Hexagonal Sc2HfO from first principles

This crystal was derived from Sc2ZrO (P63/mmc) by replacing Zr by Hf.

We optimised the atoms and lattice with plane-wave PBEsol, keeping the symmetry. For comparison we relaxed it with the hybrid HSE06.

Computing times, on virtual CPUs of a shared AMD EPYC server
Method | k-points | One run
PBEsol | 14×14×3 | 30 s on 1 CPU
r2SCAN | 14×14×3 | 54 s on 1 CPU
HSE06 | 11×11×3 | 41 s on 8 CPUs
One run is the wall time to compute the 8-atom cell from scratch, at fixed geometry with those k-points, plus any analysis of its bands, orbitals and charges, which differs between methods.

The resistivity is only the part that phonons cause in a perfect, ordered crystal, by the Boltzmann equation with harmonic phonons and no thermal expansion. In tests, half of 74 compounds measured 1.1 to 2 times r2SCAN's value, or 1.2 to 2.1 times PBEsol's, in part from their defects. A quarter measured more, carbides often several times as much, and a few about a third less than was computed. Oxides are less sure: in IrO₂, both functionals give only about a quarter of a clean crystal's value. Spin-orbit coupling is left out, and can matter with Hf: in tests with Ta, W, Re, Ir and Pt, leaving it out put the resistivity 4 to 36% low. With a mean free path under about 3 nm a real metal's resistivity begins to saturate. That is left out, and may be why PBEsol puts titanium's and vanadium's about 25% high. Vanadium's is 60% high in r2SCAN, which makes its coupling too strong. The mean over directions is the inverse of the mean conductivity, and is near a polycrystal's value. HSE06 tends to make a metal's bands too wide and its moments too large, so a GGA is often nearer to measurement.

Formation energy (eV/atom): PBEsol gives −1.541, HSE06 gives −1.512
Volume per atom (Å³): PBEsol gives 16.57, HSE06 gives 17.21
Resistivity from phonons at 300 K (mean over directions), in μΩ cm: PBEsol gives 57.1
Bulk modulus (GPa): PBEsol gives 113

It has no band gap in PBEsol, and the states at the Fermi level are mainly Sc d and Hf d. It has none in HSE06 either. r2SCAN in a DFT program disagrees on the resistivity from phonons at 300 K (mean over directions), giving 83.2 μΩ cm. The machine-learned potential SevenNet-0 disagrees on the bulk modulus, giving 150 GPa.

At 0 K, PBEsol finds no imaginary vibration in a supercell of 400 atoms, though the machine-learned potential SevenNet-0 finds it unstable, with imaginary vibration at the zone centre (down to 355i cm⁻¹).

Hexagonal, P63/mmc (No. 194), with a = 3.144 Å, c = 15.480 Å
O 2a (0, 0, 0)
Sc 4f (2/3, 1/3, 0.0829)
Hf 2c (1/3, 2/3, 1/4)